Relaxed structures: Ga3AlP4

One point defect at a time was put into Ga3AlP4: P vacancy (site 1 of 4); Ga vacancy (site 3 of 3). The perfect cell has 32 atoms. Its lattice was held, and the atoms relaxed.

Ga3AlP4 (P-1), relaxed in r2SCAN:
{"group": "P-1", "cell": {"a": 3.848, "b": 6.662, "c": 13.013, "alpha": 94.89, "beta": 98.5, "gamma": 90.0}, "sites": [["Al", "2i", 0.3252, 0.6087, 0.6505], ["Ga", "2i", 0.0758, 0.8582, 0.1516], ["Ga", "2i", 0.1719, 0.8905, 0.3437], ["Ga", "2i", 0.423, 0.6404, 0.8459], ["P", "2i", 0.0429, 0.5133, 0.0859], ["P", "2i", 0.2073, 0.2333, 0.4145], ["P", "2i", 0.2936, 0.2623, 0.5873], ["P", "2i", 0.457, 0.9846, 0.914]]}

Ga3AlP4 (P-1), relaxed in PBEsol:
{"group": "P-1", "cell": {"a": 3.836, "b": 6.641, "c": 12.986, "alpha": 94.89, "beta": 98.49, "gamma": 90.0}, "sites": [["Al", "2i", 0.3253, 0.6088, 0.6507], ["Ga", "2i", 0.0758, 0.8583, 0.1517], ["Ga", "2i", 0.1718, 0.8904, 0.3435], ["Ga", "2i", 0.4231, 0.6405, 0.8461], ["P", "2i", 0.043, 0.5134, 0.0861], ["P", "2i", 0.2073, 0.2328, 0.4145], ["P", "2i", 0.2937, 0.262, 0.5875], ["P", "2i", 0.457, 0.9845, 0.9138]]}

Ga3AlP4 (P-1), relaxed in r2SCAN+D4:
{"group": "P-1", "cell": {"a": 3.832, "b": 6.635, "c": 12.966, "alpha": 94.89, "beta": 98.5, "gamma": 90.0}, "sites": [["Al", "2i", 0.3253, 0.6088, 0.6506], ["Ga", "2i", 0.0758, 0.8582, 0.1517], ["Ga", "2i", 0.1718, 0.8905, 0.3436], ["Ga", "2i", 0.4229, 0.6404, 0.8458], ["P", "2i", 0.043, 0.5133, 0.086], ["P", "2i", 0.2073, 0.2332, 0.4145], ["P", "2i", 0.2936, 0.2623, 0.5874], ["P", "2i", 0.457, 0.9846, 0.9139]]}

A neutral P vacancy (site 1 of 4) in Ga3AlP4 (P-1), 32-atom cell, relaxed in r2SCAN:
31
Lattice="-0.5788 3.8477 6.637 0.5788 3.8477 -6.637 -12.8697 -1.9239 -0.0081" pbc="T T T"
Ga -1.472 3.852 -5.702
P -7.134 1.974 -5.133
Al -7.971 3.921 -3.993
P -0.844 3.839 -3.408
P -11.506 1.938 -3.252
Al -4.239 1.791 -2.63
Al -4.579 5.463 -2.458
Ga -1.753 1.914 -2.369
Ga -1.956 5.675 -2.348
P -7.442 0.088 -1.774
P -6.955 4.043 -1.835
Ga -10.77 1.996 -0.989
Ga -8.248 2.154 -0.866
Ga -8.317 5.752 -0.831
P -1.044 1.922 -0.095
P -1.133 5.763 -0.098
P -11.69 0.032 0.08
P -11.792 3.863 0.083
Ga -4.517 0.002 0.711
Ga -4.442 3.799 0.958
Ga -1.984 3.828 0.965
P -7.709 1.985 1.462
P -5.516 5.773 1.736
P -5.534 1.869 1.801
Ga -11.07 0.011 2.392
Ga -11.133 3.841 2.379
Al -8.616 3.891 2.561
P -1.461 3.779 3.276
P -12.095 1.903 3.41
P -5.834 3.768 5.077
Ga -11.382 1.918 5.672

A neutral P vacancy (site 1 of 4) in Ga3AlP4 (P-1), 32-atom cell, relaxed in PBEsol:
31
Lattice="-0.577 3.8359 6.6161 0.577 3.8359 -6.6161 -12.8439 -1.9179 -0.0093" pbc="T T T"
Ga -1.473 3.845 -5.688
P -7.12 1.964 -5.125
Al -7.945 3.901 -3.965
P -0.848 3.832 -3.4
P -11.483 1.93 -3.244
Al -4.282 1.876 -2.574
Ga -1.771 1.92 -2.358
Al -4.581 5.422 -2.435
Ga -1.966 5.658 -2.343
P -7.423 0.075 -1.767
P -6.857 4.005 -1.825
Ga -10.745 1.989 -0.989
Ga -8.227 2.143 -0.869
Ga -8.284 5.708 -0.841
P -1.031 1.915 -0.098
P -1.132 5.749 -0.104
P -11.648 0.028 0.08
P -11.766 3.848 0.082
Ga -4.513 0.005 0.704
Ga -4.443 3.792 0.918
Ga -1.98 3.817 0.952
P -7.691 1.97 1.455
P -5.503 5.762 1.738
P -5.517 1.865 1.799
Ga -11.047 0.013 2.393
Ga -11.118 3.822 2.372
Al -8.599 3.872 2.552
P -1.488 3.771 3.266
P -12.09 1.897 3.396
P -5.813 3.762 5.053
Ga -11.352 1.902 5.646

A neutral P vacancy (site 1 of 4) in Ga3AlP4 (P-1), 32-atom cell, relaxed in r2SCAN+D4:
31
Lattice="-0.5765 3.8318 6.6095 0.5765 3.8318 -6.6095 -12.8235 -1.9159 -0.0085" pbc="T T T"
Ga -1.468 3.838 -5.679
P -7.109 1.965 -5.114
Al -7.94 3.904 -3.974
P -0.843 3.823 -3.394
P -11.464 1.929 -3.239
Al -4.236 1.808 -2.606
Ga -1.753 1.909 -2.357
Al -4.569 5.426 -2.44
Ga -1.957 5.648 -2.337
P -7.414 0.086 -1.766
P -6.905 4.023 -1.827
Ga -10.728 1.989 -0.986
Ga -8.216 2.146 -0.864
Ga -8.285 5.724 -0.83
P -1.035 1.914 -0.095
P -1.13 5.739 -0.099
P -11.64 0.031 0.08
P -11.749 3.846 0.083
Ga -4.501 0.003 0.706
Ga -4.429 3.784 0.936
Ga -1.98 3.812 0.957
P -7.68 1.976 1.455
P -5.494 5.751 1.73
P -5.511 1.863 1.795
Ga -11.027 0.012 2.386
Ga -11.095 3.822 2.37
Al -8.588 3.873 2.55
P -1.467 3.762 3.263
P -12.059 1.894 3.395
P -5.809 3.754 5.053
Ga -11.339 1.907 5.646

A neutral Ga vacancy (site 3 of 3) in Ga3AlP4 (P-1), 32-atom cell, spin-polarized, relaxed in r2SCAN:
31
Lattice="-0.5788 3.8477 6.637 0.5788 3.8477 -6.637 -12.8697 -1.9239 -0.0081" pbc="T T T"
Ga -1.338 3.906 -5.657
P -7.069 1.924 -5.079
Al -8.031 3.852 -4.049
P -0.856 3.738 -3.352
P -11.552 1.918 -3.239
Al -4.704 1.926 -2.642
Ga -1.671 5.767 -2.435
P -7.389 0.007 -1.748
P -7.39 3.841 -1.749
P -5.159 3.905 -1.513
Ga -10.859 1.912 -0.961
Ga -8.398 1.923 -0.728
Ga -8.392 5.772 -0.731
P -1.119 1.921 -0.236
P -1.102 5.775 -0.105
P -11.831 0.003 0.087
P -11.775 3.847 0.095
Ga -4.373 0.049 0.761
Ga -4.375 3.802 0.762
Ga -1.915 3.797 0.972
P -7.67 1.923 1.544
P -5.466 1.925 1.74
P -5.407 5.773 1.676
Ga -11.117 -0.01 2.379
Ga -11.115 3.854 2.392
Al -8.608 3.843 2.589
P -1.42 3.942 3.282
P -12.117 1.929 3.395
Al -4.745 1.926 4.001
P -5.738 3.795 5.124
Ga -11.444 1.935 5.683

A neutral Ga vacancy (site 3 of 3) in Ga3AlP4 (P-1), 32-atom cell, spin-polarized, relaxed in PBEsol:
31
Lattice="-0.577 3.8359 6.6161 0.577 3.8359 -6.6161 -12.8439 -1.9179 -0.0093" pbc="T T T"
Ga -1.325 3.902 -5.637
P -7.051 1.918 -5.065
Al -8.021 3.836 -4.035
P -0.869 3.696 -3.324
P -11.536 1.905 -3.228
Al -4.719 1.923 -2.64
Ga -1.649 5.755 -2.439
P -7.375 0.006 -1.741
P -7.375 3.829 -1.741
P -5.146 3.902 -1.501
Ga -10.833 1.907 -0.959
Ga -8.379 1.917 -0.728
Ga -8.377 5.753 -0.728
P -1.12 1.917 -0.273
P -1.109 5.756 -0.107
P -11.808 0.002 0.083
P -11.755 3.834 0.094
Ga -4.355 0.055 0.759
Ga -4.355 3.783 0.762
Ga -1.898 3.774 0.979
P -7.66 1.915 1.536
P -5.458 1.918 1.733
P -5.387 5.756 1.655
Ga -11.105 -0.011 2.372
Ga -11.093 3.842 2.383
Al -8.591 3.832 2.581
P -1.428 3.971 3.293
P -12.095 1.925 3.385
Al -4.722 1.922 3.984
P -5.724 3.776 5.113
Ga -11.418 1.928 5.664

A neutral Ga vacancy (site 3 of 3) in Ga3AlP4 (P-1), 32-atom cell, spin-polarized, relaxed in r2SCAN+D4:
31
Lattice="-0.5765 3.8318 6.6095 0.5765 3.8318 -6.6095 -12.8235 -1.9159 -0.0085" pbc="T T T"
Ga -1.336 3.89 -5.633
P -7.042 1.916 -5.058
Al -8.008 3.834 -4.033
P -0.865 3.713 -3.334
P -11.518 1.906 -3.225
Al -4.655 1.92 -2.629
Ga -1.666 5.744 -2.425
P -7.359 0.009 -1.741
P -7.362 3.825 -1.742
P -5.137 3.889 -1.506
Ga -10.819 1.903 -0.958
Ga -8.368 1.915 -0.727
Ga -8.358 5.749 -0.728
P -1.122 1.912 -0.244
P -1.1 5.752 -0.105
P -11.791 0.002 0.083
P -11.731 3.831 0.094
Ga -4.357 0.05 0.757
Ga -4.359 3.786 0.759
Ga -1.91 3.78 0.968
P -7.647 1.915 1.536
P -5.449 1.917 1.732
P -5.382 5.75 1.669
Ga -11.084 -0.013 2.368
Ga -11.074 3.838 2.383
Al -8.578 3.829 2.578
P -1.422 3.935 3.273
P -12.076 1.922 3.382
Al -4.726 1.919 3.984
P -5.711 3.782 5.103
Ga -11.398 1.927 5.659
